Relaxed structures: ScAg

In ScAg, every Ag atom was replaced by Ni, Cu or Au. Each began in the structure of ScAg, and the atoms and the lattice relaxed within its symmetry.

ScNi (Pm-3m), relaxed in SCAN (VASP):
{"group": "Pm-3m", "cell": {"a": 3.139}, "sites": [["Ni", "1a", 0, 0, 0], ["Sc", "1b", 0.5, 0.5, 0.5]]}

ScCu (Pm-3m), held on the lattice of ScAg, relaxed in r2SCAN (VASP):
{"group": "Pm-3m", "cell": {"a": 3.418}, "sites": [["Cu", "1a", 0, 0, 0], ["Sc", "1b", 0.5, 0.5, 0.5]]}

ScCu (Pm-3m), held on the lattice of ScAg, relaxed in PBEsol (VASP):
{"group": "Pm-3m", "cell": {"a": 3.382}, "sites": [["Cu", "1a", 0, 0, 0], ["Sc", "1b", 0.5, 0.5, 0.5]]}

ScCu (Pm-3m), held on the lattice of ScAg, relaxed in SCAN (VASP):
{"group": "Pm-3m", "cell": {"a": 3.395}, "sites": [["Cu", "1a", 0, 0, 0], ["Sc", "1b", 0.5, 0.5, 0.5]]}
